Relaxed structures: Ba5Sr5Mg2

One point defect at a time was put into Ba5Sr5Mg2: Mg vacancy; Sr vacancy (12-fold site); Ba vacancy (next to 4 Ba and 8 Sr). The perfect cell has 36 atoms. Its lattice was held, and the atoms relaxed.

Ba5Sr5Mg2 (C2/m), relaxed in r2SCAN:
{"group": "C2/m", "cell": {"a": 18.54, "b": 6.282, "c": 12.604, "beta": 119.1}, "sites": [["Ba", "2a", 0, 0, 0], ["Ba", "4i", 0.1104, 0, 0.7977], ["Ba", "4i", 0.1648, 0, 0.4945], ["Mg", "4i", 0.1505, 0.5, 0.0023], ["Sr", "2d", 0, 0.5, 0.5], ["Sr", "4i", 0.0753, 0.5, 0.2215], ["Sr", "4i", 0.2439, 0, 0.2008]]}

Ba5Sr5Mg2 (C2/m), relaxed in PBEsol:
{"group": "C2/m", "cell": {"a": 18.31, "b": 6.118, "c": 12.11, "beta": 120.07}, "sites": [["Ba", "2a", 0, 0, 0], ["Ba", "4i", 0.1074, 0, 0.7955], ["Ba", "4i", 0.1651, 0, 0.4971], ["Mg", "4i", 0.1522, 0.5, 0.0031], ["Sr", "2d", 0, 0.5, 0.5], ["Sr", "4i", 0.0753, 0.5, 0.2243], ["Sr", "4i", 0.244, 0, 0.2047]]}

Ba5Sr5Mg2 (C2/m), relaxed in r2SCAN+D3(BJ):
{"group": "C2/m", "cell": {"a": 18.363, "b": 6.231, "c": 12.485, "beta": 119.04}, "sites": [["Ba", "2a", 0, 0, 0], ["Ba", "4i", 0.1099, 0, 0.7966], ["Ba", "4i", 0.1652, 0, 0.4948], ["Mg", "4i", 0.1512, 0.5, 0.002], ["Sr", "2d", 0, 0.5, 0.5], ["Sr", "4i", 0.0754, 0.5, 0.2216], ["Sr", "4i", 0.2441, 0, 0.2008]]}

A neutral Mg vacancy in Ba5Sr5Mg2 (C2/m), 36-atom cell, relaxed in r2SCAN:
35
Lattice="6.1491 0 -11.0017 9.2701 -9.4232 0.0163 -9.2701 -9.4232 -0.0163" pbc="T T T"
Mg 8.889 -15.688 -10.984
Mg 8.92 -9.423 -10.982
Mg 8.889 -3.158 -10.984
Ba 2.829 -12.539 -8.81
Sr 9.442 -12.543 -8.792
Ba 12.176 -9.423 -8.781
Ba 2.829 -6.307 -8.81
Sr 9.442 -6.304 -8.792
Sr 0.071 -9.423 -8.685
Sr 6.16 -9.423 -8.666
Sr 6.196 -15.725 -8.514
Sr 6.196 -3.122 -8.514
Ba 6.147 -12.502 -5.618
Ba -3.141 -9.423 -5.569
Ba 6.147 -6.344 -5.618
Sr 3.082 -15.674 -5.502
Ba 9.293 -9.423 -5.479
Sr 3.082 -3.172 -5.502
Ba -0.021 -12.556 -5.398
Sr 3.031 -9.423 -5.436
Ba -0.021 -6.29 -5.398
Sr -0.019 -15.766 -2.491
Sr -0.019 -3.08 -2.491
Sr -3.269 -12.712 -2.303
Sr -0.197 -9.423 -2.285
Sr -3.269 -6.134 -2.303
Ba 3.275 -12.525 -2.197
Ba -5.862 -9.423 -2.169
Sr 6.02 -9.423 -2.186
Ba 3.275 -6.321 -2.197
Mg -2.726 -15.699 -0.012
Ba 0.036 -12.742 -0.007
Ba -9.196 -9.423 -0.017
Ba 0.036 -6.104 -0.007
Mg -2.726 -3.148 -0.012

A neutral Mg vacancy in Ba5Sr5Mg2 (C2/m), 36-atom cell, relaxed in PBEsol:
35
Lattice="6.0794 0 -10.4737 9.155 -9.177 0.0099 -9.155 -9.177 -0.0099" pbc="T T T"
Mg 8.788 -15.279 -10.45
Ba -3.033 -9.177 -10.474
Mg 8.837 -9.177 -10.454
Mg 8.788 -3.075 -10.45
Ba 2.85 -12.191 -8.367
Ba 2.85 -6.163 -8.367
Sr 9.318 -12.237 -8.323
Ba 12.047 -9.177 -8.33
Sr 9.318 -6.117 -8.323
Sr 0.067 -9.177 -8.247
Sr 6.056 -9.177 -8.227
Sr 6.098 -15.317 -8.068
Sr 6.098 -3.037 -8.068
Ba 6.071 -12.188 -5.317
Ba -3.101 -9.177 -5.278
Ba 9.157 -9.177 -5.269
Ba 6.071 -6.166 -5.317
Sr 3.045 -15.272 -5.239
Ba 0.002 -12.221 -5.164
Sr 3.006 -9.177 -5.161
Ba 0.002 -6.133 -5.164
Sr 3.045 -3.082 -5.239
Sr -0.02 -15.353 -2.41
Sr -0.02 -3.001 -2.41
Sr -3.199 -12.317 -2.201
Sr -0.15 -9.177 -2.215
Sr -3.199 -6.037 -2.201
Ba 3.227 -12.226 -2.127
Ba -5.891 -9.177 -2.115
Sr 5.961 -9.177 -2.122
Ba 3.227 -6.128 -2.127
Mg -2.714 -15.277 -0.011
Ba 0.061 -12.398 -0.01
Ba 0.061 -5.956 -0.01
Mg -2.714 -3.077 -0.011

A neutral Mg vacancy in Ba5Sr5Mg2 (C2/m), 36-atom cell, relaxed in r2SCAN+D3(BJ):
35
Lattice="6.0852 0 -10.9019 9.1815 -9.347 0.0204 -9.1815 -9.347 -0.0204" pbc="T T T"
Mg 8.814 -15.556 -10.887
Mg 8.834 -9.347 -10.882
Mg 8.814 -3.138 -10.887
Ba 2.804 -12.438 -8.721
Sr 9.35 -12.44 -8.707
Ba 12.058 -9.347 -8.69
Ba 2.804 -6.256 -8.721
Sr 9.35 -6.254 -8.707
Sr 0.09 -9.347 -8.624
Sr 6.082 -9.347 -8.584
Sr 6.133 -15.596 -8.437
Sr 6.133 -3.099 -8.437
Ba 6.09 -12.395 -5.56
Ba 6.09 -6.299 -5.56
Sr 3.051 -15.545 -5.451
Ba -3.11 -9.347 -5.527
Sr 3.051 -3.149 -5.451
Ba -0.031 -12.452 -5.355
Sr 2.992 -9.347 -5.378
Ba 9.203 -9.347 -5.43
Ba -0.031 -6.242 -5.355
Sr -0.018 -15.639 -2.471
Sr -0.018 -3.055 -2.471
Sr -3.245 -12.609 -2.278
Sr -0.222 -9.347 -2.259
Sr -3.245 -6.085 -2.278
Ba 3.237 -12.419 -2.189
Ba -5.786 -9.347 -2.156
Sr 5.96 -9.347 -2.161
Ba 3.237 -6.275 -2.189
Mg -2.716 -15.573 -0.012
Ba 0.034 -12.634 -0.008
Ba -9.102 -9.347 -0.023
Ba 0.034 -6.061 -0.008
Mg -2.716 -3.121 -0.012

A neutral Sr vacancy (12-fold site) in Ba5Sr5Mg2 (C2/m), 36-atom cell, relaxed in r2SCAN:
{"group": "C2/m", "cell": {"a": 18.54, "b": 18.846, "c": 12.604, "beta": 119.1}, "sites": [["Ba", "2a", 0, 0, 0], ["Ba", "4g", 0, 0.3323, 0], ["Ba", "4i", 0.1105, 0, 0.799], ["Ba", "4i", 0.1647, 0, 0.4963], ["Ba", "8j", 0.1121, 0.3318, 0.8023], ["Ba", "8j", 0.1603, 0.3353, 0.4948], ["Mg", "4i", 0.1514, 0.5, 0.007], ["Mg", "8j", 0.1504, 0.1664, 0.0034], ["Sr", "4h", 0, 0.1648, 0.5], ["Sr", "4i", 0.0721, 0.5, 0.2213], ["Sr", "4i", 0.2438, 0, 0.1999], ["Sr", "8j", 0.0775, 0.1666, 0.2253], ["Sr", "8j", 0.2435, 0.3331, 0.2051]]}

A neutral Sr vacancy (12-fold site) in Ba5Sr5Mg2 (C2/m), 36-atom cell, relaxed in PBEsol:
{"group": "C2/m", "cell": {"a": 18.31, "b": 18.354, "c": 12.11, "beta": 120.07}, "sites": [["Ba", "2a", 0, 0, 0], ["Ba", "4g", 0, 0.3337, 0], ["Ba", "4i", 0.1077, 0, 0.797], ["Ba", "4i", 0.1662, 0, 0.4991], ["Ba", "8j", 0.108, 0.3321, 0.7975], ["Ba", "8j", 0.1626, 0.3338, 0.4978], ["Mg", "4i", 0.1528, 0.5, 0.0108], ["Mg", "8j", 0.1529, 0.1665, 0.0049], ["Sr", "4h", 0, 0.1642, 0.5], ["Sr", "4i", 0.0709, 0.5, 0.2291], ["Sr", "4i", 0.2459, 0, 0.2063], ["Sr", "8j", 0.0765, 0.1664, 0.2268], ["Sr", "8j", 0.2437, 0.333, 0.2079]]}

A neutral Sr vacancy (12-fold site) in Ba5Sr5Mg2 (C2/m), 36-atom cell, relaxed in r2SCAN+D3(BJ):
{"group": "C2/m", "cell": {"a": 18.363, "b": 18.694, "c": 12.485, "beta": 119.04}, "sites": [["Ba", "2a", 0, 0, 0], ["Ba", "4g", 0, 0.3325, 0], ["Ba", "4i", 0.1098, 0, 0.7982], ["Ba", "4i", 0.1651, 0, 0.4971], ["Ba", "8j", 0.1111, 0.3321, 0.8005], ["Ba", "8j", 0.1603, 0.3357, 0.4953], ["Mg", "4i", 0.1522, 0.5, 0.0077], ["Mg", "8j", 0.1512, 0.1666, 0.0031], ["Sr", "4h", 0, 0.1646, 0.5], ["Sr", "4i", 0.0717, 0.5, 0.2225], ["Sr", "4i", 0.2446, 0, 0.2005], ["Sr", "8j", 0.0777, 0.1666, 0.2256], ["Sr", "8j", 0.2438, 0.3331, 0.2052]]}

A neutral Ba vacancy (next to 4 Ba and 8 Sr) in Ba5Sr5Mg2 (C2/m), 36-atom cell, relaxed in r2SCAN:
35
Lattice="6.1491 0 -11.0017 9.2701 -9.4232 0.0163 -9.2701 -9.4232 -0.0163" pbc="T T T"
Mg 3.406 -15.746 -10.995
Mg 3.343 -9.423 -10.963
Mg 3.406 -3.1 -10.995
Ba 6.172 -12.677 -10.913
Mg 8.981 -9.423 -10.911
Ba 6.172 -6.169 -10.913
Sr 0.204 -9.423 -8.924
Sr 9.462 -12.601 -8.753
Sr 9.462 -6.245 -8.753
Ba 2.836 -12.572 -8.748
Ba 12.164 -9.423 -8.736
Ba 2.836 -6.274 -8.748
Sr 6.193 -9.423 -8.604
Sr 6.169 -15.913 -8.497
Sr 6.169 -2.933 -8.497
Ba 6.175 -12.567 -5.596
Ba 6.175 -6.279 -5.596
Sr 3.067 -15.649 -5.486
Sr 3.105 -9.423 -5.541
Sr 3.067 -3.197 -5.486
Ba -0.163 -12.355 -5.42
Ba 9.183 -9.423 -5.441
Ba -0.163 -6.491 -5.42
Sr -0.032 -15.639 -2.529
Sr -0.032 -3.207 -2.529
Ba -5.776 -9.423 -2.441
Ba 3.264 -12.523 -2.253
Sr -0.056 -9.423 -2.291
Ba 3.264 -6.324 -2.253
Sr 5.97 -9.423 -2.203
Sr -3.286 -12.655 -2.119
Sr -3.286 -6.191 -2.119
Ba 9.352 -9.423 -0.229
Mg 2.744 -15.73 -0.033
Mg 2.744 -3.117 -0.033

A neutral Ba vacancy (next to 4 Ba and 8 Sr) in Ba5Sr5Mg2 (C2/m), 36-atom cell, relaxed in PBEsol:
35
Lattice="6.0794 0 -10.4737 9.155 -9.177 0.0099 -9.155 -9.177 -0.0099" pbc="T T T"
Ba 6.101 -12.337 -10.395
Mg 3.277 -9.177 -10.413
Mg 8.88 -9.177 -10.408
Ba 6.101 -6.017 -10.395
Sr 0.172 -9.177 -8.423
Ba 2.847 -12.255 -8.324
Sr 9.321 -12.263 -8.286
Ba 12.047 -9.177 -8.302
Ba 2.847 -6.099 -8.324
Sr 9.321 -6.091 -8.286
Sr 6.108 -9.177 -8.151
Sr 6.093 -15.506 -8.025
Sr 6.093 -2.848 -8.025
Ba 6.075 -12.238 -5.309
Sr 3.046 -9.177 -5.277
Ba 6.075 -6.116 -5.309
Sr 3.033 -15.262 -5.221
Ba -0.069 -12.115 -5.185
Ba 9.109 -9.177 -5.194
Ba -0.069 -6.239 -5.185
Sr 3.033 -3.092 -5.221
Sr -0.023 -15.244 -2.432
Sr -0.023 -3.11 -2.432
Ba -5.785 -9.177 -2.294
Sr -0.076 -9.177 -2.253
Ba 3.194 -12.21 -2.159
Sr 5.91 -9.177 -2.164
Ba 3.194 -6.144 -2.159
Sr -3.208 -12.297 -2.101
Sr -3.208 -6.057 -2.101
Ba 9.197 -9.177 -0.202
Mg -2.732 -15.333 -0.007
Mg 2.732 -15.32 -0.016
Mg -2.732 -3.021 -0.007
Mg 2.732 -3.034 -0.016

A neutral Ba vacancy (next to 4 Ba and 8 Sr) in Ba5Sr5Mg2 (C2/m), 36-atom cell, relaxed in r2SCAN+D3(BJ):
35
Lattice="6.0852 0 -10.9019 9.1815 -9.347 0.0204 -9.1815 -9.347 -0.0204" pbc="T T T"
Mg 3.356 -15.62 -10.894
Mg 3.291 -9.347 -10.863
Mg 3.356 -3.074 -10.894
Ba 6.107 -12.58 -10.804
Mg 8.906 -9.347 -10.808
Ba 6.107 -6.114 -10.804
Sr 0.194 -9.347 -8.838
Ba 2.802 -12.468 -8.656
Sr 9.371 -12.503 -8.667
Ba 2.802 -6.226 -8.656
Sr 9.371 -6.192 -8.667
Ba 12.056 -9.347 -8.635
Sr 6.13 -9.347 -8.523
Sr 6.102 -15.8 -8.412
Sr 6.102 -2.894 -8.412
Ba 6.121 -12.468 -5.541
Sr 3.074 -9.347 -5.488
Ba 6.121 -6.226 -5.541
Sr 3.035 -15.517 -5.436
Ba -0.188 -12.231 -5.373
Ba 9.088 -9.347 -5.395
Ba -0.188 -6.463 -5.373
Sr 3.035 -3.177 -5.436
Sr -0.033 -15.505 -2.514
Ba -5.698 -9.347 -2.466
Sr -0.033 -3.189 -2.514
Sr -0.06 -9.347 -2.268
Ba 3.23 -12.419 -2.241
Sr 5.913 -9.347 -2.179
Ba 3.23 -6.275 -2.241
Sr -3.257 -12.551 -2.104
Sr -3.257 -6.143 -2.104
Ba 9.285 -9.347 -0.244
Mg 2.73 -15.605 -0.036
Mg 2.73 -3.089 -0.036
